Relaxed structures: Ta3NbO10

In Ta3NbO10, every Nb atom was replaced by V or Sb. Each began in the structure of Ta3NbO10, and the atoms and the lattice relaxed within its symmetry.

Ta3VO10 (Pm), unstable to distortion according to a learned potential, relaxed in PBE (VASP):
{"group": "Pm", "cell": {"a": 3.866, "b": 3.832, "c": 12.902, "beta": 90.24}, "sites": [["O", "1a", 0.2368, 0, 0.9321], ["O", "1a", 0.2417, 0, 0.5743], ["O", "1a", 0.2796, 0, 0.2526], ["O", "1a", 0.7391, 0, 0.0623], ["O", "1a", 0.7461, 0, 0.4414], ["O", "1a", 0.7868, 0, 0.7421], ["O", "1b", 0.2144, 0.5, 0.1005], ["O", "1b", 0.2226, 0.5, 0.4023], ["O", "1b", 0.7072, 0.5, 0.8887], ["O", "1b", 0.7566, 0.5, 0.5997], ["Ta", "1a", 0.2525, 0, 0.1052], ["Ta", "1a", 0.2591, 0, 0.4021], ["Ta", "1a", 0.7502, 0, 0.8912], ["V", "1a", 0.8073, 0, 0.6054]]}

Ta3VO10 (Pm), held on the lattice of Ta3NbO10, relaxed in PBE (VASP):
{"group": "Pm", "cell": {"a": 3.868, "b": 3.886, "c": 13.153, "beta": 90.3}, "sites": [["O", "1a", 0.2183, 0, 0.4273], ["O", "1a", 0.2474, 0, 0.7482], ["O", "1a", 0.2586, 0, 0.0676], ["O", "1a", 0.7288, 0, 0.5597], ["O", "1a", 0.7569, 0, 0.9379], ["O", "1a", 0.7755, 0, 0.257], ["O", "1b", 0.2231, 0.5, 0.5986], ["O", "1b", 0.2587, 0.5, 0.8988], ["O", "1b", 0.7364, 0.5, 0.3982], ["O", "1b", 0.754, 0.5, 0.1099], ["Ta", "1a", 0.2359, 0, 0.6003], ["Ta", "1a", 0.2543, 0, 0.8944], ["Ta", "1a", 0.763, 0, 0.1092], ["V", "1a", 0.7891, 0, 0.3928]]}
